Monoclinic Ga5AlN3As3 from first principles

This crystal was modelled from Ga5AlN3P3 (Cm; itself made from GaP by substitution) by replacing P by As.

PBEsol: plane-wave DFT (VASP), gave the structure
PET-MAD-S 1.6: machine-learned potential, relaxed for itself

Computing times, on virtual CPUs of a shared Intel Xeon server
Method | k-points | One run
PBEsol (VASP) | 9×9×9 | 3.8 min on 16 CPUs
r2SCAN (VASP) | 9×9×9 | 5.5 min on 16 CPUs
PET-MAD-S 1.6 | n/a | under 1 s on 1 CPU
One run is the wall time to compute the 12-atom cell from scratch, at fixed geometry with those k-points, plus any analysis of its bands, orbitals and charges, which differs between methods.

The density of states is a broadened average over interpolated bands, and can be 20% or more from the value at the Fermi level itself.

data_Ga5AlN3As3
_symmetry_space_group_name_H-M 'Cm'
_symmetry_Int_Tables_number 8
_cell_length_a 11.671
_cell_length_b 3.598
_cell_length_c 10.121
_cell_angle_alpha 90
_cell_angle_beta 113.85
_cell_angle_gamma 90
loop_
_atom_site_label
_atom_site_fract_x
_atom_site_fract_y
_atom_site_fract_z
N1 0.507 0 0.6624
N2 0.8417 0 0.7965
N3 0.1622 0 0.9243
Al1 0.0066 0 0.9492
As1 0.495 0 0.0959
As2 0.837 0 0.2938
As3 0.1683 0 0.4879
Ga1 0.3007 0 0.1209
Ga2 0.6513 0 0.3324
Ga3 0.9964 0 0.5552
Ga4 0.3544 0 0.7026
Ga5 0.6794 0 0.829

At 0 K, PET-MAD-S 1.6 finds no imaginary vibration in a supercell of 48 atoms.

Formation energy (eV/atom): PBEsol gives −0.288, PET-MAD-S 1.6 gives −0.355
Volume per atom (Å³): PBEsol gives 16.20, PET-MAD-S 1.6 gives 16.23
Bulk modulus (GPa): PET-MAD-S 1.6 gives 107
Density of states within 0.4 eV of E_F (states/eV per atom): PBEsol gives 0.06

It has no band gap in PBEsol.